Relaxed structures: Pb2SSe

Films of Pb2SSe with (110) faces were cut to different thicknesses. Each has the bulk's composition, and bare surfaces. Indices refer to the conventional cell of the ordered crystal (P4/mmm). On the cubic axes of the simpler crystal in which S and Se aren't told apart, (110) is of the type {100}. The in-plane lattice was held at the bulk's, and all atoms relaxed.

The (110) surface of Pb2SSe (P4/mmm), 6.0 Å film, relaxed in PBEsol (VASP):
8
Lattice="6.0043 0 0 0 6.0086 0 0 0 16.0034" pbc="T T F"
Pb 3.002 0 6.637
Pb 0 3.004 6.563
Se 0 0 6.663
S 3.002 3.004 6.715
S 3.002 0 9.289
Se 0 3.004 9.34
Pb 0 0 9.44
Pb 3.002 3.004 9.366
